Relaxed structures: Ag2In2SeTe3

The Ag and In atoms of Ag2In2SeTe3 were arranged in different patterns on the sites that they share. All patterns used one cell of 16 atoms with 8 of these sites, and the atoms and the lattice relaxed.

Ag2In2SeTe3 (P1), relaxed in PBEsol (VASP):
16
Lattice="-3.1772 -6.992 0.0017 3.1766 -4.1827 -5.6707 6.3577 -2.8106 5.6761" pbc="T T T"
Te 0.807 -8.417 -4.188
Ag 2.312 -3.523 -3.641
Te 3.946 -5.587 -2.833
Ag 2.316 -7.651 -2.028
Te 3.986 -9.751 -1.476
Te 0.808 -2.758 -1.479
In -0.727 -4.953 -0.671
In 5.629 -4.954 -0.669
Se 0.799 -6.993 0.002
Se 7.155 -6.994 0.004
In 5.63 -9.034 0.679
In 2.451 -2.041 0.675
Te 3.986 -4.235 1.485
Ag 2.314 -6.332 2.033
Te 3.948 -8.396 2.841
Ag 5.495 -3.469 3.645

Ag2In2SeTe3 (Pm), Pm order with 50% unlike pairs, relaxed in PBEsol (VASP):
{"group": "Pm", "cell": {"a": 7.653, "b": 9.01, "c": 7.786, "beta": 109.62}, "sites": [["Ag", "1a", 0.3997, 0, 0.6593], ["Ag", "1b", 0.4308, 0.5, 0.6847], ["Ag", "2c", 0.3998, 0.2401, 0.1806], ["In", "1a", 0.9686, 0, 0.2008], ["In", "1b", 0.956, 0.5, 0.1837], ["In", "2c", 0.9616, 0.2593, 0.7021], ["Se", "1a", 0.3214, 0, 0.314], ["Se", "1b", 0.8096, 0.5, 0.812], ["Te", "1a", 0.7954, 0, 0.8072], ["Te", "1b", 0.3345, 0.5, 0.3186], ["Te", "2c", 0.3393, 0.249, 0.8203], ["Te", "2c", 0.7932, 0.25, 0.3086]]}
